Relaxed structures: Rb2LiFeF6

In Rb2LiFeF6, every Rb atom was replaced by Na, K, Cs or Tl. Each began in the structure of Rb2LiFeF6, and the atoms and the lattice relaxed within its symmetry.

Cs2LiFeF6 (P-3m1), held on the lattice of Rb2LiFeF6, spin-polarized, relaxed in PBE (Quantum ESPRESSO):
{"group": "P-3m1", "cell": {"a": 6.077, "c": 5.13}, "sites": [["Cs", "2d", "1/3", "2/3", 0.7749], ["F", "6i", 0.1454, 0.2909, 0.2626], ["Fe", "1b", 0, 0, 0.5], ["Li", "1a", 0, 0, 0]]}
